Relaxed structures: TiO2

In TiO2, one O atom in 32 was replaced by Ge, Se or Br. All runs used one cell of 48 atoms, in which the atoms and the lattice relaxed.

TiO2 (P42/mnm), relaxed in HISS:
{"group": "P4_2/mnm", "cell": {"a": 4.554, "c": 2.941}, "sites": [["O", "4g", 0.1948, 0.1948, 0.5], ["Ti", "2a", 0, 0, 0]]}

Ge substituting for O in TiO2 (P42/mnm), 1 in 32, spin-polarized, relaxed in r2SCAN:
48
Lattice="-4.6635 -4.7199 5.9185 4.685 4.7292 5.9431 -4.62 4.6534 -5.9356" pbc="T T T"
O -3.649 3.755 -4.515
O -5.953 3.291 -3.085
O -3.133 6.119 -3.069
Ti -4.466 4.661 -2.974
Ti -6.764 2.457 -1.663
Ti -2.367 2.212 -1.544
O -3.645 3.718 -1.506
Ti -0.033 8.968 -0.069
O -3.217 1.391 -0.015
O -1.225 3.146 -0.017
O -6.006 3.176 -0.021
Ti -4.588 4.654 -0.028
O -3.236 6.034 -0.011
O -1.383 7.81 -0.039
O -0.766 0.998 1.376
O 0.907 3.676 1.395
O -3.725 -0.971 1.468
O -5.526 0.865 1.478
Ti -2.474 2.278 1.512
O -3.696 3.716 1.471
O -0.891 5.597 1.462
Ti -6.573 2.415 1.614
O -6.025 -1.527 2.948
Ti -4.628 -0.164 2.946
O -3.184 1.372 2.949
O -1.377 3.227 2.929
O 1.467 6.098 2.946
Ti -0.019 4.657 2.996
O -5.955 3.246 3.062
O -5.554 0.857 4.398
O -0.857 0.888 4.399
Ti -2.173 2.317 4.402
Ti 2.19 2.283 4.447
O -3.624 3.743 4.438
O 0.978 3.762 4.43
O -3.696 -0.916 4.467
O -0.919 5.629 4.467
Ti -4.621 0.273 5.876
O -3.197 1.454 5.908
O -1.316 3.216 5.907
Ti 0.017 4.659 5.881
Ge -4.358 -2.511 6.262
O -0.903 0.869 7.407
Ti -2.205 2.321 7.406
Ti 2.28 2.324 7.44
Ti 0.098 0.114 8.897
O 1.428 1.475 8.985
O -0.842 0.871 10.443

Ge substituting for O in TiO2 (P42/mnm), 1 in 32, spin-polarized, relaxed in PBEsol:
48
Lattice="-4.6559 -4.703 5.8897 4.6703 4.7105 5.9073 -4.6068 4.638 -5.9012" pbc="T T T"
O -3.638 3.734 -4.469
O -3.139 6.093 -3.068
Ti -4.47 4.678 -2.958
Ti -6.716 2.449 -1.655
Ti -2.368 2.217 -1.537
O -3.65 3.698 -1.5
Ti -0.018 8.929 -0.051
O -3.21 1.38 -0.013
O -5.993 3.145 -0.021
O -1.238 3.15 -0.016
Ti -4.584 4.608 -0.021
O -3.236 6.001 -0.008
O -1.389 7.786 -0.02
O -3.719 -0.968 1.441
O -0.77 0.978 1.364
O 0.913 3.683 1.388
O -5.515 0.867 1.467
Ti -2.45 2.268 1.511
O -3.684 3.706 1.477
O -0.892 5.574 1.48
Ti -6.59 2.407 1.625
O -1.358 -1.37 2.82
O -6.005 -1.522 2.944
Ti -4.609 -0.147 2.947
O -3.176 1.354 2.945
O -1.365 3.207 2.907
O 1.47 6.058 2.921
Ti -0.002 4.636 2.953
O -5.954 3.265 3.063
O -5.553 0.865 4.363
O -0.868 0.873 4.389
Ti -2.169 2.317 4.386
Ti 2.203 2.287 4.417
O -3.62 3.729 4.405
O 0.933 3.747 4.408
O -0.89 5.59 4.412
O -3.693 -0.934 4.477
Ti -4.612 0.266 5.845
O -3.2 1.455 5.881
O -1.329 3.221 5.882
Ti 0.025 4.655 5.883
Ge -4.342 -2.504 6.153
O -0.889 0.873 7.359
Ti -2.2 2.318 7.37
Ti 2.24 2.285 7.358
Ti 0.08 0.115 8.855
O 1.437 1.481 8.935
O -0.822 0.886 10.407

Se substituting for O in TiO2 (P42/mnm), 1 in 32, relaxed in r2SCAN:
48
Lattice="-4.752 -4.762 5.9572 4.752 4.762 5.9572 -4.5701 4.5796 -5.9572" pbc="T T T"
O -3.713 3.697 -4.488
O -5.984 3.116 -3.15
Ti -6.594 2.418 -1.559
Ti -2.374 2.206 -1.494
O -3.709 3.717 -1.51
Ti -2.168 6.83 -1.522
O -3.217 1.412 0.004
O -5.91 3.217 0.004
O -1.395 3.224 0.004
Ti -4.443 4.652 0.004
Ti -0.032 9.02 0.004
O -0.838 5.487 1.448
O -3.809 -0.993 1.477
O -1.007 0.819 1.524
O -5.521 0.875 1.498
Ti -2.374 2.206 1.502
O -3.709 3.717 1.518
Ti -2.168 6.83 1.529
Ti -6.594 2.418 1.566
O 1.12 3.957 1.625
Ti 0.101 0.164 2.947
O -6.098 -1.539 2.993
Ti -4.772 -0.208 2.981
O -3.229 1.462 2.99
O 1.454 1.472 2.987
O -1.346 3.223 2.972
Ti -0.02 4.554 2.984
O 1.523 6.224 2.974
O -5.984 3.116 3.158
O -3.632 -0.805 4.34
O -0.902 0.9 4.445
O -5.59 0.725 4.517
Ti -2.34 2.218 4.474
O -3.713 3.697 4.495
O 0.943 3.769 4.487
O -0.769 5.637 4.467
Se -3.639 -3.022 5.961
Ti -4.653 -0.428 5.961
O -3.17 1.415 5.961
O 1.406 1.432 5.961
O 3.188 3.209 5.961
O -1.365 3.251 5.961
Ti 0.031 4.501 5.961
Ti -2.34 2.218 7.448
O -0.902 0.9 7.477
O 1.454 1.472 8.935
Ti 0.101 0.164 8.975
O -1.007 0.819 10.398

Se substituting for O in TiO2 (P42/mnm), 1 in 32, relaxed in PBEsol:
48
Lattice="-4.7378 -4.748 5.9271 4.7378 4.748 5.9271 -4.5601 4.5697 -5.9271" pbc="T T T"
O -3.694 3.7 -4.467
O -5.96 3.117 -3.144
Ti -6.577 2.419 -1.556
Ti -2.367 2.2 -1.485
O -3.7 3.709 -1.506
Ti -2.163 6.81 -1.514
O -3.22 1.405 0.004
O -5.894 3.212 0.004
O -1.396 3.21 0.004
Ti -4.432 4.639 0.004
Ti -0.031 8.997 0.004
O -0.837 5.465 1.436
O -3.798 -0.992 1.472
O -1.003 0.821 1.51
O -5.516 0.872 1.484
Ti -2.367 2.2 1.493
O -3.7 3.709 1.514
Ti -2.163 6.81 1.522
Ti -6.577 2.419 1.563
O 1.126 3.943 1.624
Ti 0.102 0.166 2.935
O -6.085 -1.537 2.978
Ti -4.763 -0.204 2.964
O -3.231 1.456 2.977
O 1.453 1.472 2.96
O -1.347 3.211 2.957
Ti -0.025 4.544 2.97
O 1.507 6.204 2.958
O -5.96 3.117 3.152
O -3.612 -0.805 4.311
O -0.901 0.898 4.424
O -5.575 0.717 4.499
Ti -2.338 2.214 4.451
O -3.694 3.7 4.475
O 0.94 3.756 4.463
O -0.778 5.62 4.451
Se -3.65 -2.987 5.931
Ti -4.629 -0.431 5.931
O -3.172 1.403 5.931
O 1.402 1.429 5.931
O -1.367 3.236 5.931
O 3.177 3.202 5.931
Ti 0.029 4.488 5.931
O -0.901 0.898 7.438
Ti -2.338 2.214 7.41
Ti 0.102 0.166 8.926
O 1.453 1.472 8.902
O -1.003 0.821 10.352

Se substituting for O in TiO2 (P42/mnm), 1 in 32, relaxed in HSE06:
48
Lattice="-4.7609 -4.7659 5.9328 4.7609 4.7659 5.9328 -4.554 4.5586 -5.9328" pbc="T T T"
O -3.705 3.683 -4.472
O -5.984 3.082 -3.136
Ti -2.372 2.196 -1.491
Ti -6.585 2.396 -1.55
O -3.697 3.703 -1.504
Ti -2.144 6.807 -1.514
O -3.197 1.408 0.004
O -5.902 3.194 0.004
O -1.392 3.211 0.004
Ti 0.09 4.296 0.004
Ti -4.43 4.643 0.004
Ti -0.023 9.008 0.004
O -0.823 5.468 1.443
O -3.816 -1.001 1.469
O -0.996 0.815 1.517
O -5.513 0.857 1.493
Ti -2.372 2.196 1.499
O -3.697 3.703 1.512
Ti -2.144 6.807 1.522
Ti -6.585 2.396 1.558
O 1.116 3.948 1.618
Ti 0.117 0.174 2.932
O -6.096 -1.551 2.982
Ti -4.779 -0.233 2.968
O -3.203 1.461 2.98
O 1.46 1.469 2.981
O -1.335 3.215 2.959
Ti -0.018 4.533 2.972
O 1.558 6.227 2.961
O -5.984 3.082 3.144
O -3.644 -0.818 4.323
O -0.889 0.899 4.427
O -0.752 5.623 4.447
O -5.584 0.702 4.498
Ti -2.328 2.216 4.458
O -3.705 3.683 4.479
O 0.944 3.765 4.471
Se -3.644 -3.022 5.937
O -3.136 1.424 5.937
O 1.411 1.429 5.937
O -1.353 3.248 5.937
O 3.195 3.205 5.937
Ti 0.033 4.489 5.937
O -0.889 0.899 7.446
Ti -2.328 2.216 7.415
Ti 0.117 0.174 8.941
O 1.46 1.469 8.892
O -0.996 0.815 10.356

Se substituting for O in TiO2 (P42/mnm), 1 in 32, relaxed in HISS:
48
Lattice="-4.694 -4.6986 5.9283 4.694 4.6986 5.9283 -4.535 4.5392 -5.9283" pbc="T T T"
O -3.684 3.663 -4.47
O -5.929 3.092 -3.132
Ti -6.545 2.392 -1.559
Ti -2.354 2.202 -1.492
O -3.688 3.678 -1.5
Ti -2.183 6.762 -1.509
O -3.183 1.392 0.004
O -5.871 3.186 0.004
O -1.398 3.196 0.004
Ti -4.438 4.601 0.004
Ti -0.057 8.928 0.004
O -0.835 5.427 1.444
O -3.766 -0.977 1.47
O -0.992 0.81 1.516
O -5.463 0.871 1.485
Ti -2.354 2.202 1.5
O -3.688 3.678 1.507
Ti -2.183 6.762 1.516
Ti -6.545 2.392 1.567
O 1.098 3.911 1.618
Ti 0.085 0.144 2.925
O -6.035 -1.508 2.98
Ti -4.705 -0.17 2.977
O -3.198 1.45 2.973
O 1.445 1.447 2.971
O -1.341 3.191 2.956
Ti -0.011 4.529 2.959
O 1.496 6.148 2.963
O -5.929 3.092 3.14
O -3.596 -0.787 4.318
O -0.891 0.887 4.422
O -5.529 0.729 4.492
Ti -2.313 2.215 4.456
O -3.684 3.663 4.478
O 0.928 3.722 4.466
O -0.769 5.569 4.45
Se -3.608 -2.962 5.932
Ti -4.604 -0.395 5.932
O -3.134 1.406 5.932
O 1.391 1.405 5.932
O -1.354 3.214 5.932
O 3.147 3.159 5.932
Ti 0.043 4.475 5.932
O -0.891 0.887 7.442
Ti -2.313 2.215 7.408
Ti 0.085 0.144 8.939
O 1.445 1.447 8.893
O -0.992 0.81 10.348

Br substituting for O in TiO2 (P42/mnm), 1 in 32, spin-polarized, relaxed in r2SCAN:
48
Lattice="-4.794 -4.7943 5.9451 4.7938 4.7935 5.9443 -4.5674 4.5679 -5.945" pbc="T T T"
O -3.774 3.585 -4.465
Ti -2.226 2.349 -1.495
O -3.702 3.663 -1.513
Ti -4.546 0.039 -0.003
O -3.234 1.337 -0.002
O -1.376 3.144 -0.003
O -3.836 -1.024 1.474
O -0.988 0.797 1.477
O -5.504 0.872 1.504
Ti -2.224 2.348 1.483
O -3.702 3.663 1.507
O 1.095 3.862 1.504
O -0.8 5.529 1.474
O -1.474 -1.469 2.813
Ti 0.082 0.085 2.925
O -6.193 -1.621 2.97
Ti -4.535 0.037 2.972
O -3.229 1.343 2.971
O 1.456 1.46 2.951
O -1.399 3.172 2.969
Ti 0.259 4.831 2.967
O 1.566 6.137 2.97
Ti -2.133 -2.132 4.331
O -3.699 -0.932 4.436
O -0.91 0.871 4.434
Ti 2.254 2.261 4.438
O -0.709 5.666 4.436
O -5.594 0.735 4.466
Ti -2.221 2.345 4.45
O -3.775 3.585 4.461
O 0.958 3.77 4.466
Br -3.424 -3.419 5.943
O -1.413 -1.41 5.942
Ti -4.534 0.026 5.943
Ti 0.011 0.018 5.945
O -3.235 1.338 5.943
O 1.395 1.399 5.942
O -1.428 3.196 5.942
O 3.173 3.174 5.942
Ti 4.429 4.439 5.939
Ti -2.225 2.347 7.428
Ti 2.254 2.262 7.446
O -0.91 0.87 7.452
Ti -2.133 -2.133 7.555
O 1.457 1.459 8.933
Ti 0.085 0.084 8.96
O -1.474 -1.471 9.072
O -0.988 0.796 10.406
